Relaxed structures from a DFT study of interstitial As in GeSe (Pnma)

They can include metastable forms and reference structures, such as a clean host or a free molecule. Learned potentials proposed many of the starting structures, and made any amorphous part.

A periodic cell (AsGe24Se24, charge -3), relaxed in r2SCAN+rVV10:
49
Lattice="0 -3.7969 -9.0978 0 -11.3908 0 -10.9665 0 -4.5489" pbc="T T T"
Ge -9.741 -10.519 -13.005
Ge -10.265 -14.317 -12.832
Ge -6.712 -12.138 -11.373
Se -9.345 -8.502 -11.404
Se -9.44 -12.35 -11.306
Se -9.553 -4.811 -11.305
Ge -6.985 -4.514 -11.064
Ge -6.78 -8.444 -10.705
Ge -1.506 -12.43 -9.573
Ge -1.474 -4.655 -9.618
Ge -1.398 -8.497 -9.416
Se -7.209 -6.429 -9.256
Se -7.091 -2.82 -9.238
Se -7.026 -10.284 -9.082
Se -3.949 -12.396 -8.978
Se -3.891 -4.9 -8.933
Se -3.849 -8.559 -8.818
Ge -9.544 -2.863 -8.732
Ge -9.424 -10.283 -8.506
Ge -9.651 -6.632 -8.548
Ge -4.385 -3.012 -7.409
Ge -4.123 -10.544 -7.156
Se -9.401 -12.359 -7.019
Ge -3.941 -6.796 -6.956
Se -1.405 -6.558 -6.893
Se -9.38 -4.697 -6.95
Se -1.551 -10.501 -6.811
Se -9.103 -8.356 -6.81
Ge -6.868 -4.73 -6.832
Se -1.692 -2.856 -6.711
Ge -6.647 -7.403 -6.289
Ge -7.011 -12.294 -6.158
Ge -0.658 -8.438 -5.308
Ge -1.113 -12.338 -5.125
Ge -1.213 -4.727 -5.085
Se -7.198 -2.946 -4.68
Se -3.68 -12.576 -4.596
Se -7.824 -10.533 -4.633
Se -3.224 -8.342 -4.638
Se -3.727 -4.808 -4.488
As -5.492 -9.497 -4.437
Se -7.227 -6.508 -4.06
Ge -9.618 -2.844 -4.055
Ge -3.972 -6.753 -2.923
Ge -4.1 -2.917 -2.838
Ge -4.518 -11.083 -2.75
Se -1.962 -10.417 -2.232
Se -1.655 -2.894 -2.099
Se -1.624 -6.593 -2.021

A periodic cell (AsGe24Se24, charge -1), relaxed in r2SCAN+rVV10:
49
Lattice="0 -3.7969 -9.0978 0 -11.3908 0 -10.9665 0 -4.5489" pbc="T T T"
Se -9.451 -4.839 -11.664
Se -9.568 -12.185 -11.612
Se -9.383 -8.498 -11.544
Ge -7.085 -12.235 -11.248
Ge -7.032 -4.741 -11.026
Ge -6.921 -8.515 -10.894
As -7.924 -2.789 -9.758
Ge -1.271 -4.816 -9.605
Ge -1.453 -8.589 -9.529
Se -7.216 -10.447 -9.279
Se -7.192 -6.587 -9.225
Se -3.611 -12.388 -8.996
Se -3.913 -8.599 -8.977
Se -3.689 -4.777 -8.964
Ge -9.603 -6.646 -8.577
Ge -9.603 -10.392 -8.541
Ge -10.076 -2.834 -8.422
Se -6.335 -2.762 -8.095
Ge -4.115 -10.537 -7.306
Ge -4.136 -6.675 -7.293
Ge -3.773 -2.873 -7.25
Se -9.266 -12.309 -6.891
Se -9.279 -4.733 -6.927
Se -9.194 -8.489 -6.849
Se -1.625 -10.436 -6.735
Se -1.648 -6.713 -6.702
Se -1.341 -2.892 -6.697
Ge -6.779 -4.708 -6.419
Ge -6.796 -12.309 -6.318
Ge -6.736 -8.483 -6.06
Ge -1.179 -12.329 -5.045
Ge -1.301 -8.579 -5.026
Ge -1.273 -4.815 -4.993
Se -7.095 -2.867 -4.633
Se -3.715 -12.39 -4.495
Se -3.802 -8.614 -4.483
Se -3.787 -4.776 -4.536
Se -7.202 -10.319 -4.389
Se -7.095 -6.614 -4.405
Ge -9.699 -10.381 -4.164
Ge -9.621 -6.54 -4.22
Ge -9.593 -2.905 -4.239
Ge -4.208 -6.687 -2.855
Ge -4.241 -2.898 -2.88
Ge -4.101 -10.523 -2.781
Se -1.623 -10.488 -2.196
Se -1.724 -6.628 -2.215
Se -1.78 -2.911 -2.114
Ge -1.209 -8.52 -0.588

A periodic cell (AsGe24Se24, charge +1), relaxed in r2SCAN+rVV10:
49
Lattice="0 -3.7969 -9.0978 0 -11.3908 0 -10.9665 0 -4.5489" pbc="T T T"
Se -9.374 -12.201 -11.431
Se -9.306 -8.392 -11.441
Se -9.056 -4.707 -11.416
Ge -6.705 -5.673 -11.244
Ge -6.865 -8.397 -10.668
Ge -7.01 -12.221 -10.531
As -5.486 -3.541 -10.473
Ge -1.392 -12.298 -9.459
Ge -1.465 -8.604 -9.372
Se -4.003 -8.628 -9.057
Se -3.8 -4.738 -9.09
Se -3.864 -12.4 -8.954
Se -7.378 -10.296 -8.954
Se -7.199 -6.589 -8.86
Se -7.573 -2.601 -8.847
Ge -9.888 -10.26 -8.476
Ge -9.732 -6.546 -8.439
Ge -9.992 -2.737 -8.403
Ge -4.574 -6.748 -7.465
Ge -4.225 -10.51 -7.297
Ge -4.07 -2.901 -7.259
Se -9.629 -12.161 -6.772
Se -1.682 -10.402 -6.844
Se -1.913 -6.639 -6.784
Se -9.466 -4.658 -6.763
Se -1.566 -2.982 -6.815
Se -9.472 -8.427 -6.733
Ge -7.046 -12.175 -6.571
Ge -6.946 -4.655 -6.384
Ge -6.959 -8.404 -6.252
Ge -0.965 -12.385 -5.296
Ge -1.346 -8.502 -5.174
Ge -1.353 -4.846 -5.076
Se -7.216 -2.658 -4.838
Se -3.495 -12.496 -4.619
Se -7.117 -10.343 -4.608
Se -7.156 -6.49 -4.572
Se -3.866 -8.636 -4.443
Se -3.821 -4.82 -4.403
Ge -9.508 -10.397 -3.965
Ge -9.61 -6.497 -4.042
Ge -9.633 -2.72 -4.011
Ge -3.751 -10.655 -3.089
Ge -3.956 -2.88 -2.803
Ge -4.221 -6.708 -2.688
Se -1.559 -10.423 -2.12
Se -1.553 -2.967 -2.108
Se -1.749 -6.662 -2.044
Ge -0.962 -1.026 -0.585

A periodic cell (AsGe24Se24, charge -2, atomic moments summing to 0.5 μB), relaxed in r2SCAN+rVV10:
49
Lattice="0 -3.7969 -9.0978 0 -11.3908 0 -10.9665 0 -4.5489" pbc="T T T"
Ge -9.853 -10.534 -12.961
Ge -10.222 -14.292 -12.817
Ge -6.764 -12.1 -11.439
Se -9.369 -8.49 -11.435
Se -9.446 -12.36 -11.257
Se -9.489 -4.833 -11.302
Ge -6.951 -4.59 -10.943
Ge -6.81 -8.427 -10.747
Ge -1.455 -4.664 -9.684
Ge -1.491 -12.452 -9.631
Ge -1.397 -8.516 -9.416
Se -7.026 -10.364 -9.225
Se -7.172 -6.527 -9.159
Se -7.146 -2.868 -9.123
Se -3.927 -12.427 -9.015
Se -3.866 -4.852 -9.011
Se -3.845 -8.568 -8.813
Ge -9.607 -2.902 -8.644
Ge -9.429 -10.339 -8.549
Ge -9.603 -6.701 -8.464
Ge -4.219 -2.964 -7.421
Ge -4.105 -10.562 -7.156
Se -9.403 -12.344 -6.997
Ge -3.92 -6.733 -7.034
Se -1.39 -6.511 -6.918
Se -1.539 -10.515 -6.776
Se -9.057 -8.502 -6.772
Se -9.381 -4.749 -6.848
Ge -6.861 -4.529 -6.773
Se -1.674 -2.853 -6.674
Ge -6.63 -7.506 -6.27
Ge -6.999 -12.24 -6.174
Ge -0.646 -8.412 -5.325
Ge -1.198 -12.316 -5.039
Ge -1.257 -4.749 -5.04
As -5.511 -9.377 -4.694
Se -3.196 -8.296 -4.669
Se -7.167 -2.908 -4.713
Se -3.753 -12.545 -4.548
Se -7.72 -10.622 -4.459
Se -3.765 -4.789 -4.478
Se -7.329 -6.476 -4.122
Ge -9.623 -2.829 -4.082
Ge -3.988 -6.765 -2.934
Ge -4.565 -10.884 -2.843
Ge -4.119 -2.94 -2.806
Se -1.975 -10.42 -2.308
Se -1.658 -2.925 -2.118
Se -1.631 -6.596 -2.028

A periodic cell (AsGe24Se24, atomic moments summing to 0.7 μB), relaxed in r2SCAN+rVV10:
49
Lattice="0 -3.7969 -9.0978 0 -11.3908 0 -10.9665 0 -4.5489" pbc="T T T"
Se -9.453 -4.825 -11.664
Se -9.574 -12.199 -11.606
Se -9.381 -8.497 -11.56
Ge -7.103 -12.221 -11.244
Ge -7.038 -4.771 -11.002
Ge -6.918 -8.525 -10.906
As -7.899 -2.776 -9.74
Ge -1.308 -4.795 -9.58
Ge -1.432 -8.604 -9.525
Se -7.228 -10.457 -9.304
Se -7.191 -6.598 -9.229
Se -3.634 -12.382 -9.012
Se -3.9 -8.609 -8.986
Se -3.733 -4.776 -8.981
Ge -9.638 -10.382 -8.552
Ge -9.62 -6.653 -8.571
Ge -10.094 -2.841 -8.377
Se -6.357 -2.716 -8.044
Ge -4.128 -10.539 -7.317
Ge -4.142 -6.685 -7.306
Ge -3.773 -2.867 -7.28
Se -9.3 -12.289 -6.881
Se -9.172 -8.498 -6.867
Se -9.278 -4.745 -6.907
Se -1.639 -10.449 -6.734
Se -1.655 -6.705 -6.721
Se -1.346 -2.896 -6.719
Ge -6.775 -4.707 -6.384
Ge -6.863 -12.278 -6.277
Ge -6.699 -8.474 -6.081
Ge -1.181 -12.336 -5.057
Ge -1.307 -8.581 -5.04
Ge -1.269 -4.82 -5.023
Se -7.085 -2.833 -4.617
Se -3.691 -12.406 -4.491
Se -3.793 -8.614 -4.487
Se -3.769 -4.775 -4.541
Se -7.168 -10.323 -4.416
Se -7.085 -6.616 -4.411
Ge -9.706 -10.39 -4.169
Ge -9.621 -6.551 -4.214
Ge -9.595 -2.896 -4.242
Ge -4.174 -6.685 -2.856
Ge -4.185 -2.907 -2.864
Ge -4.088 -10.528 -2.787
Se -1.616 -10.485 -2.194
Se -1.701 -6.635 -2.214
Se -1.735 -2.913 -2.104
Ge -1.221 -8.525 -0.576

A periodic cell (AsGe24Se24, charge -3), relaxed in r2SCAN+rVV10:
49
Lattice="0 -3.7969 -9.0978 0 -11.3908 0 -10.9665 0 -4.5489" pbc="T T T"
Ge -9.417 -10.189 -12.968
Ge -9.413 -14.086 -12.912
Se -8.855 -12.12 -11.36
Se -8.727 -8.332 -11.425
Se -8.731 -4.618 -11.384
Ge -6.163 -4.841 -10.702
Ge -6.387 -12.233 -10.58
Ge -6.093 -8.416 -10.556
Ge -1.468 -5.151 -9.389
Se -6.737 -10.321 -8.976
Se -3.792 -8.797 -9.029
Ge -1.466 -12.725 -8.922
Se -6.955 -6.521 -8.89
Se -3.951 -5.011 -8.914
Se -7.065 -2.648 -8.921
Se -3.959 -12.618 -8.762
Ge -9.505 -6.301 -8.769
Ge -9.614 -2.55 -8.755
Ge -9.524 -10.097 -8.619
Se -1.356 -6.968 -7.364
Ge -3.937 -10.625 -7.161
Ge -3.898 -6.915 -7.208
Ge -4.057 -3.2 -7.077
Se -9.478 -12.052 -6.99
Se -1.405 -10.808 -7.035
Se -9.519 -4.451 -6.99
Se -1.499 -3.195 -7.043
Se -9.485 -8.206 -6.927
Ge -6.972 -12.138 -6.657
Ge -6.98 -8.275 -6.59
Ge -6.956 -4.471 -6.604
Ge -1.208 -5.547 -5.29
Ge -1.469 -12.449 -5.1
Se -4 -12.436 -4.773
Se -7.162 -10.212 -4.831
Se -7.083 -6.403 -4.834
Se -3.655 -4.997 -4.815
Se -7.073 -2.624 -4.826
Se -4.089 -8.582 -4.681
Ge -1.718 -7.9 -4.221
Ge -9.39 -2.684 -3.914
As -1.086 -10.255 -3.772
Ge -4.756 -10.536 -3.134
Ge -4.714 -6.582 -3.14
Ge -4.657 -2.966 -3.07
Se -2.127 -2.992 -2.274
Se -2.348 -7.056 -2.008
Se -2.476 -10.655 -1.899
Ge -1.448 -4.903 -0.846

A periodic cell (AsGe24Se24, charge +1), relaxed in HSE06:
49
Lattice="0 -3.7969 -9.0978 0 -11.3908 0 -10.9665 0 -4.5489" pbc="T T T"
Se -9.391 -12.193 -11.409
Se -9.304 -8.379 -11.431
Se -9.065 -4.698 -11.428
Ge -6.736 -5.675 -11.233
Ge -6.873 -8.43 -10.645
Ge -7.024 -12.233 -10.51
As -5.465 -3.542 -10.468
Ge -1.375 -12.299 -9.481
Ge -1.456 -8.606 -9.386
Se -3.993 -8.627 -9.062
Se -3.792 -4.712 -9.1
Se -3.835 -12.403 -8.962
Se -7.376 -10.302 -8.937
Se -7.189 -6.591 -8.864
Se -7.557 -2.59 -8.815
Ge -9.865 -10.238 -8.466
Ge -9.716 -6.541 -8.441
Ge -9.966 -2.74 -8.395
Ge -4.559 -6.742 -7.48
Ge -4.211 -10.509 -7.311
Ge -4.061 -2.895 -7.268
Se -1.682 -10.408 -6.857
Se -9.649 -12.154 -6.772
Se -1.924 -6.639 -6.794
Se -9.466 -4.664 -6.76
Se -1.569 -2.973 -6.809
Se -9.467 -8.409 -6.732
Ge -7.081 -12.176 -6.557
Ge -6.961 -4.651 -6.4
Ge -6.966 -8.405 -6.25
Ge -0.987 -12.378 -5.301
Ge -1.358 -8.508 -5.19
Ge -1.368 -4.848 -5.082
Se -7.235 -2.663 -4.854
Se -3.491 -12.508 -4.605
Se -7.15 -10.329 -4.612
Se -7.173 -6.487 -4.585
Se -3.864 -8.663 -4.438
Se -3.811 -4.83 -4.397
Ge -9.529 -10.378 -3.958
Ge -9.616 -6.489 -4.029
Ge -9.618 -2.722 -4.007
Ge -3.736 -10.672 -3.084
Ge -3.948 -2.893 -2.793
Ge -4.213 -6.724 -2.687
Se -1.549 -10.432 -2.137
Se -1.744 -6.658 -2.055
Se -1.537 -2.976 -2.11
Ge -0.968 -1.019 -0.594

A periodic cell (AsGe24Se24, net moment 1 μB), relaxed in HSE06:
49
Lattice="0 -3.7969 -9.0978 0 -11.3908 0 -10.9665 0 -4.5489" pbc="T T T"
Se -9.448 -4.826 -11.67
Se -9.578 -12.196 -11.609
Se -9.38 -8.493 -11.546
Ge -7.115 -12.212 -11.241
Ge -7.038 -4.78 -11.008
Ge -6.916 -8.516 -10.909
As -7.901 -2.761 -9.735
Ge -1.305 -4.798 -9.585
Ge -1.423 -8.608 -9.522
Se -7.246 -10.45 -9.315
Se -7.204 -6.59 -9.23
Se -3.616 -12.401 -9.007
Se -3.886 -8.618 -8.985
Se -3.719 -4.764 -8.979
Ge -9.619 -6.655 -8.554
Ge -9.634 -10.385 -8.544
Ge -10.091 -2.838 -8.372
Se -6.367 -2.71 -8.033
Ge -4.116 -10.549 -7.329
Ge -4.13 -6.686 -7.317
Ge -3.765 -2.872 -7.274
Se -9.312 -12.299 -6.876
Se -9.177 -8.504 -6.855
Se -9.277 -4.734 -6.915
Se -1.641 -10.444 -6.738
Se -1.653 -6.699 -6.729
Se -1.333 -2.9 -6.722
Ge -6.786 -4.707 -6.371
Ge -6.886 -12.268 -6.259
Ge -6.71 -8.476 -6.076
Ge -1.198 -12.329 -5.071
Ge -1.316 -8.576 -5.048
Ge -1.268 -4.829 -5.032
Se -7.105 -2.829 -4.617
Se -3.682 -12.409 -4.499
Se -3.791 -8.627 -4.5
Se -3.754 -4.778 -4.544
Se -7.19 -10.314 -4.406
Se -7.1 -6.621 -4.407
Ge -9.711 -10.389 -4.164
Ge -9.624 -6.537 -4.204
Ge -9.604 -2.908 -4.236
Ge -4.157 -6.693 -2.872
Ge -4.169 -2.91 -2.873
Ge -4.075 -10.535 -2.798
Se -1.61 -10.484 -2.188
Se -1.697 -6.632 -2.211
Se -1.723 -2.92 -2.107
Ge -1.218 -8.521 -0.576

A periodic cell (AsGe24Se24, charge -1), relaxed in HSE06:
49
Lattice="0 -3.7969 -9.0978 0 -11.3908 0 -10.9665 0 -4.5489" pbc="T T T"
Se -9.445 -4.842 -11.669
Se -9.582 -12.18 -11.622
Se -9.383 -8.49 -11.534
Ge -7.111 -12.223 -11.24
Ge -7.035 -4.742 -11.027
Ge -6.925 -8.509 -10.89
As -7.928 -2.776 -9.752
Ge -1.271 -4.814 -9.608
Ge -1.44 -8.591 -9.529
Se -7.225 -10.441 -9.28
Se -7.202 -6.578 -9.225
Se -3.595 -12.401 -8.993
Se -3.895 -8.61 -8.981
Se -3.676 -4.768 -8.957
Ge -9.602 -6.648 -8.564
Ge -9.599 -10.393 -8.537
Ge -10.076 -2.832 -8.425
Se -6.335 -2.768 -8.087
Ge -4.102 -10.543 -7.319
Ge -4.125 -6.682 -7.308
Ge -3.756 -2.874 -7.248
Se -9.276 -12.318 -6.895
Se -9.274 -4.721 -6.941
Se -9.198 -8.497 -6.841
Se -1.625 -10.432 -6.739
Se -1.65 -6.703 -6.709
Se -1.322 -2.9 -6.686
Ge -6.79 -4.708 -6.401
Ge -6.814 -12.313 -6.309
Ge -6.75 -8.477 -6.049
Ge -1.196 -12.319 -5.057
Ge -1.313 -8.574 -5.034
Ge -1.271 -4.828 -4.995
Se -7.11 -2.866 -4.624
Se -3.705 -12.398 -4.506
Se -3.804 -8.626 -4.495
Se -3.775 -4.777 -4.547
Se -7.219 -10.306 -4.379
Se -7.113 -6.615 -4.393
Ge -9.702 -10.382 -4.157
Ge -9.629 -6.522 -4.211
Ge -9.599 -2.913 -4.237
Ge -4.191 -6.692 -2.877
Ge -4.226 -2.902 -2.89
Ge -4.087 -10.534 -2.793
Se -1.616 -10.486 -2.192
Se -1.727 -6.631 -2.208
Se -1.771 -2.913 -2.114
Ge -1.204 -8.521 -0.583

A periodic cell (AsGe24Se24, charge -3), relaxed in HSE06:
49
Lattice="0 -3.7969 -9.0978 0 -11.3908 0 -10.9665 0 -4.5489" pbc="T T T"
Ge -9.724 -10.516 -12.996
Ge -10.226 -14.311 -12.834
Ge -6.703 -12.159 -11.376
Se -9.35 -8.5 -11.389
Se -9.441 -12.36 -11.319
Se -9.562 -4.8 -11.287
Ge -7.022 -4.53 -11.04
Ge -6.793 -8.442 -10.701
Ge -1.509 -12.434 -9.569
Ge -1.497 -4.663 -9.607
Ge -1.395 -8.52 -9.434
Se -7.24 -6.422 -9.239
Se -7.085 -2.833 -9.218
Se -7.015 -10.273 -9.064
Se -3.93 -12.384 -8.966
Se -3.893 -4.901 -8.921
Se -3.828 -8.55 -8.815
Ge -9.531 -2.835 -8.736
Ge -9.666 -6.627 -8.555
Ge -9.397 -10.258 -8.509
Ge -4.37 -2.997 -7.401
Ge -4.096 -10.536 -7.16
Se -9.373 -12.337 -7.03
Ge -3.917 -6.78 -6.959
Se -9.405 -4.682 -6.973
Se -1.391 -6.56 -6.903
Se -1.521 -10.509 -6.824
Se -9.087 -8.329 -6.807
Ge -6.907 -4.752 -6.842
Se -1.708 -2.861 -6.731
Ge -6.679 -7.406 -6.276
Ge -7.004 -12.28 -6.15
Ge -0.688 -8.458 -5.331
Ge -1.122 -12.351 -5.14
Ge -1.193 -4.719 -5.097
Se -3.244 -8.358 -4.665
Se -7.225 -2.94 -4.694
Se -3.657 -12.564 -4.6
Se -7.815 -10.518 -4.626
Se -3.687 -4.811 -4.495
As -5.487 -9.506 -4.416
Se -7.223 -6.516 -4.043
Ge -9.626 -2.842 -4.042
Ge -3.993 -6.774 -2.959
Ge -4.091 -2.913 -2.852
Ge -4.506 -11.111 -2.729
Se -2.004 -10.429 -2.215
Se -1.668 -2.891 -2.092
Se -1.655 -6.619 -2.024

A periodic cell (AsGe24Se24, charge -2, net moment 1 μB), relaxed in HSE06:
49
Lattice="0 -3.7969 -9.0978 0 -11.3908 0 -10.9665 0 -4.5489" pbc="T T T"
Ge -9.843 -10.537 -12.949
Ge -10.187 -14.298 -12.801
Ge -6.771 -12.119 -11.439
Se -9.376 -8.49 -11.424
Se -9.455 -12.364 -11.254
Se -9.503 -4.835 -11.271
Ge -6.976 -4.609 -10.917
Ge -6.819 -8.426 -10.748
Ge -1.461 -4.667 -9.69
Ge -1.487 -12.46 -9.63
Ge -1.395 -8.533 -9.435
Se -7.03 -10.366 -9.225
Se -7.196 -6.529 -9.14
Se -7.141 -2.881 -9.101
Se -3.899 -12.421 -9.001
Se -3.857 -4.85 -9.018
Se -3.825 -8.566 -8.819
Ge -9.417 -10.316 -8.551
Ge -9.596 -2.884 -8.645
Ge -9.611 -6.699 -8.459
Ge -4.221 -2.967 -7.417
Ge -4.08 -10.555 -7.162
Ge -3.899 -6.714 -7.057
Se -9.373 -12.325 -7.006
Se -1.384 -6.513 -6.936
Se -9.393 -4.737 -6.86
Se -1.524 -10.513 -6.788
Se -9.03 -8.487 -6.765
Ge -6.888 -4.539 -6.757
Se -1.687 -2.852 -6.688
Ge -6.642 -7.513 -6.257
Ge -6.982 -12.221 -6.161
Ge -0.677 -8.425 -5.351
Ge -1.215 -12.312 -5.053
Ge -1.249 -4.743 -5.054
As -5.512 -9.369 -4.687
Se -3.215 -8.306 -4.687
Se -7.189 -2.894 -4.722
Se -3.744 -12.534 -4.563
Se -3.74 -4.795 -4.484
Se -7.71 -10.615 -4.437
Se -7.337 -6.488 -4.109
Ge -9.636 -2.827 -4.066
Ge -4.003 -6.779 -2.958
Ge -4.557 -10.893 -2.841
Ge -4.104 -2.928 -2.82
Se -1.997 -10.426 -2.304
Se -1.659 -2.923 -2.119
Se -1.655 -6.621 -2.033

A periodic cell (AsGe24Se24, charge -3), relaxed in HSE06:
49
Lattice="0 -3.7969 -9.0978 0 -11.3908 0 -10.9665 0 -4.5489" pbc="T T T"
Ge -9.409 -10.206 -12.993
Ge -9.401 -14.125 -12.893
Se -8.889 -12.121 -11.352
Se -8.739 -8.337 -11.448
Se -8.664 -4.658 -11.388
Ge -6.061 -4.908 -10.696
Ge -6.454 -12.236 -10.575
Ge -6.181 -8.422 -10.543
Ge -1.501 -5.139 -9.408
Se -6.743 -10.312 -8.972
Se -3.81 -8.8 -9.038
Ge -1.475 -12.714 -8.868
Se -6.872 -6.55 -8.886
Se -3.957 -4.992 -8.886
Se -7.075 -2.59 -8.869
Se -3.969 -12.612 -8.777
Ge -9.412 -6.339 -8.799
Ge -9.57 -2.535 -8.733
Ge -9.512 -10.115 -8.637
Se -1.358 -6.973 -7.411
Ge -4.014 -10.631 -7.194
Ge -3.886 -6.915 -7.203
Ge -4.076 -3.17 -7.078
Se -1.543 -3.174 -7.057
Se -9.453 -12.029 -6.978
Se -1.474 -10.794 -7.005
Se -9.432 -8.215 -6.963
Se -9.471 -4.475 -7.019
Ge -6.948 -12.128 -6.659
Ge -6.965 -4.466 -6.582
Ge -6.95 -8.302 -6.54
Ge -1.169 -5.612 -5.32
Ge -1.517 -12.416 -5.082
Se -3.56 -5.045 -4.856
Se -7.091 -2.617 -4.856
Se -7.166 -10.207 -4.803
Se -7.093 -6.4 -4.839
Se -4.037 -12.39 -4.747
Se -4.092 -8.584 -4.653
Ge -1.733 -7.92 -4.225
Ge -9.396 -2.678 -3.915
As -1.088 -10.247 -3.761
Ge -4.633 -6.565 -3.152
Ge -4.734 -10.519 -3.099
Ge -4.728 -2.962 -3.11
Se -2.219 -2.962 -2.258
Se -2.34 -7.047 -2.036
Se -2.462 -10.632 -1.899
Ge -1.496 -4.872 -0.85

A periodic cell (AsGe24Se24, charge +1), relaxed in DD-RSH-CAM:
49
Lattice="0 -3.7969 -9.0978 0 -11.3908 0 -10.9665 0 -4.5489" pbc="T T T"
Se -9.387 -12.201 -11.419
Se -9.305 -8.371 -11.44
Se -9.071 -4.707 -11.424
Ge -6.729 -5.686 -11.241
Ge -6.868 -8.419 -10.649
Ge -7.015 -12.228 -10.514
As -5.482 -3.535 -10.465
Ge -1.37 -12.303 -9.462
Ge -1.455 -8.608 -9.376
Se -4 -8.629 -9.063
Se -3.798 -4.718 -9.104
Se -3.847 -12.403 -8.972
Se -7.379 -10.308 -8.934
Se -7.194 -6.584 -8.858
Se -7.569 -2.588 -8.818
Ge -9.883 -10.239 -8.471
Ge -9.73 -6.543 -8.433
Ge -9.985 -2.742 -8.387
Ge -4.574 -6.739 -7.481
Ge -4.223 -10.514 -7.31
Ge -4.061 -2.899 -7.27
Se -1.68 -10.401 -6.855
Se -9.656 -12.15 -6.778
Se -1.918 -6.636 -6.791
Se -9.46 -4.665 -6.75
Se -1.56 -2.978 -6.803
Se -9.472 -8.416 -6.723
Ge -7.074 -12.179 -6.557
Ge -6.941 -4.649 -6.398
Ge -6.955 -8.399 -6.261
Ge -0.962 -12.376 -5.302
Ge -1.342 -8.504 -5.186
Ge -1.349 -4.849 -5.075
Se -7.227 -2.669 -4.838
Se -3.48 -12.512 -4.627
Se -7.139 -10.326 -4.617
Se -7.169 -6.484 -4.582
Se -3.858 -8.666 -4.434
Se -3.813 -4.821 -4.413
Ge -9.528 -10.392 -3.965
Ge -9.621 -6.489 -4.034
Ge -9.636 -2.716 -4.016
Ge -3.733 -10.683 -3.089
Ge -3.951 -2.885 -2.8
Ge -4.227 -6.714 -2.694
Se -1.545 -10.418 -2.132
Se -1.534 -2.974 -2.108
Se -1.753 -6.669 -2.044
Ge -0.964 -1.017 -0.584

A periodic cell (AsGe24Se24, net moment 1 μB), relaxed in DD-RSH-CAM:
49
Lattice="0 -3.7969 -9.0978 0 -11.3908 0 -10.9665 0 -4.5489" pbc="T T T"
Se -9.449 -4.826 -11.666
Se -9.578 -12.194 -11.609
Se -9.381 -8.492 -11.544
Ge -7.106 -12.21 -11.247
Ge -7.029 -4.781 -11.013
Ge -6.909 -8.516 -10.91
As -7.907 -2.761 -9.74
Ge -1.295 -4.797 -9.582
Ge -1.416 -8.608 -9.517
Se -7.249 -10.451 -9.314
Se -7.202 -6.59 -9.227
Se -3.618 -12.397 -9.01
Se -3.89 -8.618 -8.99
Se -3.719 -4.766 -8.985
Ge -9.626 -6.654 -8.557
Ge -9.645 -10.387 -8.544
Ge -10.105 -2.84 -8.367
Se -6.368 -2.713 -8.031
Ge -4.126 -10.546 -7.326
Ge -4.14 -6.687 -7.316
Ge -3.768 -2.873 -7.278
Se -9.308 -12.299 -6.871
Se -9.176 -8.504 -6.852
Se -9.28 -4.736 -6.908
Se -1.64 -10.444 -6.74
Se -1.653 -6.7 -6.731
Se -1.332 -2.902 -6.726
Ge -6.78 -4.711 -6.37
Ge -6.872 -12.263 -6.259
Ge -6.7 -8.476 -6.073
Ge -1.184 -12.33 -5.071
Ge -1.305 -8.577 -5.047
Ge -1.257 -4.83 -5.03
Se -7.105 -2.83 -4.613
Se -3.678 -12.41 -4.503
Se -3.791 -8.628 -4.504
Se -3.753 -4.778 -4.55
Se -7.193 -10.312 -4.397
Se -7.097 -6.619 -4.4
Ge -9.722 -10.389 -4.165
Ge -9.631 -6.536 -4.208
Ge -9.612 -2.906 -4.238
Ge -4.166 -6.693 -2.873
Ge -4.18 -2.912 -2.875
Ge -4.083 -10.536 -2.797
Se -1.608 -10.484 -2.192
Se -1.697 -6.631 -2.214
Se -1.723 -2.919 -2.108
Ge -1.21 -8.521 -0.574

A periodic cell (AsGe24Se24, charge -1), relaxed in DD-RSH-CAM:
49
Lattice="0 -3.7969 -9.0978 0 -11.3908 0 -10.9665 0 -4.5489" pbc="T T T"
Se -9.447 -4.841 -11.665
Se -9.581 -12.179 -11.62
Se -9.385 -8.49 -11.532
Ge -7.101 -12.22 -11.248
Ge -7.027 -4.746 -11.032
Ge -6.917 -8.509 -10.891
As -7.932 -2.774 -9.756
Ge -1.261 -4.814 -9.606
Ge -1.433 -8.592 -9.524
Se -7.225 -10.445 -9.279
Se -7.198 -6.579 -9.221
Se -3.593 -12.398 -8.996
Se -3.9 -8.61 -8.985
Se -3.676 -4.769 -8.961
Ge -9.609 -6.647 -8.566
Ge -9.609 -10.394 -8.539
Ge -10.091 -2.833 -8.419
Se -6.335 -2.765 -8.085
Ge -4.111 -10.542 -7.317
Ge -4.135 -6.683 -7.306
Ge -3.758 -2.875 -7.251
Se -9.278 -12.316 -6.888
Se -9.276 -4.722 -6.934
Se -9.198 -8.497 -6.838
Se -1.624 -10.432 -6.742
Se -1.65 -6.704 -6.711
Se -1.32 -2.901 -6.691
Ge -6.782 -4.712 -6.399
Ge -6.809 -12.307 -6.303
Ge -6.739 -8.476 -6.049
Ge -1.183 -12.32 -5.056
Ge -1.303 -8.575 -5.032
Ge -1.262 -4.829 -4.992
Se -3.775 -4.778 -4.553
Se -7.11 -2.868 -4.619
Se -3.704 -12.398 -4.51
Se -3.804 -8.626 -4.5
Se -7.218 -10.307 -4.373
Se -7.109 -6.612 -4.39
Ge -9.712 -10.381 -4.158
Ge -9.636 -6.523 -4.216
Ge -9.608 -2.911 -4.239
Ge -4.201 -6.692 -2.877
Ge -4.237 -2.904 -2.893
Ge -4.094 -10.533 -2.791
Se -1.612 -10.487 -2.196
Se -1.728 -6.63 -2.211
Se -1.772 -2.913 -2.115
Ge -1.195 -8.52 -0.583
